Crystal record: Hf3Ru2Pd (P4/mmm)

Hf3Ru2Pd was derived from Hf3Ru2Ir (P4/mmm) by replacing Ir by Pd.

Method
Our DFT code relaxed the cell in r2SCAN, with our DFT code's soft PAW datasets, plane waves to 500 eV, Gaussian smearing of 0.1 eV. A copy was also relaxed with PBEsol (our DFT code).

Computing times, on virtual CPUs of a shared AMD EPYC server
Method | k-points | One run
r2SCAN (our DFT code) | 11×11×4 | 57 s on 1 CPU
PBEsol (our DFT code) | 11×11×4 | 43 s on 1 CPU
SCAN+rVV10 (VASP) | 11×11×4 | not given
r2SCAN+rVV10 (VASP) | 11×11×4 | not given
HSE06 (our DFT code) | 9×9×3 | 53 s on 4 CPUs
HISS+SOC (our DFT code) | 9×9×3 | 2 min on 16 CPUs
PBEsol+DMFT (w2dynamics) | 12×12×4 | not given
One run is the wall time to compute the 6-atom cell from scratch, at fixed geometry with those k-points, plus any analysis of its bands, orbitals and charges, which differs between methods. DMFT's k-points and times are for primitive cells, which can have fewer atoms, and one run covers its bands and all the iterations of its loop.

The plasma energy is the unscreened one, from the bands' slopes on the Fermi surface, which was sampled on a fine grid of its own, and not on the k-mesh. It is not the plasmon's energy, which is shifted by transitions between bands. Among metals that have been measured, Drude fits to optical data mostly come within 10% of such values for simple and noble metals. They are up to about 40% lower for transition metals and their compounds, and lower still for strongly correlated ones. The mean over directions is a root mean square. Spin-orbit coupling can matter with Hf: in tests on metals with 5d elements, it lowered the plasma energy by 5% typically and 17% at most. The resistivity is only the part that phonons cause in a perfect, ordered crystal, by the Boltzmann equation with harmonic phonons and no thermal expansion. In tests, half of 74 compounds measured 1.1 to 2 times r2SCAN's value, or 1.2 to 2.1 times PBEsol's, in part from their defects. A quarter measured more, carbides often several times as much, and a few about a third less than was computed. Spin-orbit coupling is left out, and can matter with Hf: in tests with Ta, W, Re, Ir and Pt, leaving it out put the resistivity 4 to 36% low. The mean over directions is the inverse of the mean conductivity, and is near a polycrystal's value.

Structure
The crystal is tetragonal (P4/mmm). Its primitive cell in JSON:
{"lattice_angstrom": [[3.2079, 0.0, 0.0], [0.0, 3.2079, 0.0], [0.0, 0.0, 10.0824]], "species": ["Ru", "Ru", "Hf", "Hf", "Hf", "Pd"], "fractional": [[0.5, 0.5, 0.1635], [0.5, 0.5, 0.8365], [0.0, 0.0, 0.0], [0.0, 0.0, 0.3239], [0.0, 0.0, 0.6761], [0.5, 0.5, 0.5]]}

Stability
At 0 K, r2SCAN finds an imaginary vibration in a supercell of 192 atoms, which may only come from too few k-points, though PBEsol finds no imaginary vibration in a supercell of 192 atoms.

Properties
Method | Formation energy (eV/atom) | Volume per atom (Å³) | Resistivity from phonons at 300 K (mean over directions), in μΩ cm | Drude plasma energy (mean over directions), in eV
r2SCAN | −0.762 | 17.29 | n/a | 4.69
PBEsol | −0.700 | 16.95 | 36.5 | 4.77

It has no band gap in r2SCAN. It has none in HSE06 or HISS+SOC either. Dynamical mean-field theory (PBEsol+DMFT in w2dynamics; U = 5.1 eV and J = 0.7 eV on Pd d; U = 4.7 eV and J = 0.62 eV on Ru d) describes the paramagnet at 600 K. Such results depend on U and J. The paramagnet is a Fermi liquid. It has a mass enhancement of 1.0 and no large unscreened d moment.